ErNiAuGa2 (P4/nmm)

The starting structure is that of CeAu2Al2 (P4/nmm), with Ce replaced by Er, the Au on one of its sites replaced by Ni, and Al replaced by Ga.

VASP relaxed the atoms and the lattice in PBE, with PBE PAW potentials (Ni_pv, Ga_d, Er_3, Au), a 520 eV cutoff, Gaussian smearing of 0.1 eV and 7×7×3 k-points along the computed cell's own vectors. The spins are collinear and spin–orbit coupling is left out, so no moment has an orbital part. An atom's moment is the part within a sphere round it, so the atoms' moments needn't add up to the cell's.

Computing times, on virtual CPUs of a shared server
Method | k-points | Work | Runs | Total CPU time
PBE (VASP) | 7×7×3 | 1 cell of 10 atoms, relaxed | 6 | 2.7 h
A total includes any relaxation, mostly from another method's geometry, and further runs for band edges, spin states, other properties or references, whose cells and meshes can differ.

The 4f electrons of Er are frozen in the core, as in Er³⁺, so no computed moment includes theirs. By Hund's rules the free ion has 9 μB, from spin and orbit together, and a crystal's field can lower that. The PBE formation energy is against the pure elements, each relaxed by the same method, and has no fitted corrections. In a test on known compounds, such values lay typically 0.05 eV per atom from measured enthalpies, and over 0.18 in one case of ten. It doesn't show whether the crystal is stable against other compounds.

Property | Method and value
Net spin moment of the 10-atom cell, without the 4f electrons of Er | PBE gives 0.00 μB
Formation energy | PBE gives −0.583 eV/atom
Volume | PBE gives 17.84 Å³ per atom

In PBE the state given has no atom with a moment of 0.1 μB or more, and no gap or one of under 0.1 eV. Its spins started with sizes of 1.5 μB on Ni. The crystal was first relaxed from a start with parallel spins, and two other patterns of signs were then tried at that geometry. Both ended with much the same moments as the first. An order that wasn't tried may lie lower. The relaxation kept the symmetry of the atoms and their starting spins. Any distortions of under 0.02 Å were then averaged out.

The crystal is tetragonal (P4/nmm). Its 10-atom cell in POSCAR format:
ErNiAuGa2
1.0
4.197 0 0
0 4.197 0
0 0 10.1304
Ni Ga Er Au
2 4 2 2
Direct
0 0.5 0.617
0.5 0 0.383
0 0 0.5
0.5 0.5 0.5
0 0.5 0.8419
0.5 0 0.1581
0 0.5 0.2676
0.5 0 0.7324
0 0 0
0.5 0.5 0

Spin moments in μB, without the 4f electrons of Er, in the same order of atoms:
PBE: 0.00 0.00 0.00 0.00 0.00 0.00 0.00 0.00 0.00 0.00